Relaxed structures: LiZnF3

In LiZnF3 at 16 GPa, every Li atom was replaced by Na, Cu or Ag. Each began in the structure of LiZnF3, and the atoms and the lattice relaxed at 16 GPa within its symmetry.

NaZnF3 (Cmcm), at 16 GPa, relaxed in PBE (VASP):
{"group": "Cmcm", "cell": {"a": 2.956, "b": 9.476, "c": 7.254}, "sites": [["F", "4c", 0, 0.0792, 0.75], ["F", "8f", 0, 0.3611, 0.562], ["Na", "4c", 0, 0.251, 0.25], ["Zn", "4a", 0, 0, 0]]}

CuZnF3 (Cmcm), at 16 GPa, relaxed in PBE (VASP):
{"group": "Cmcm", "cell": {"a": 3.054, "b": 9.126, "c": 7.268}, "sites": [["Cu", "4c", 0, 0.2399, 0.25], ["F", "4c", 0, 0.0908, 0.75], ["F", "8f", 0, 0.3611, 0.5639], ["Zn", "4a", 0, 0, 0]]}

AgZnF3 (Cmcm), at 16 GPa, relaxed in PBE (VASP):
{"group": "Cmcm", "cell": {"a": 2.972, "b": 9.838, "c": 7.66}, "sites": [["Ag", "4c", 0, 0.2508, 0.25], ["F", "4c", 0, 0.047, 0.75], ["F", "8f", 0, 0.3635, 0.5385], ["Zn", "4a", 0, 0, 0]]}
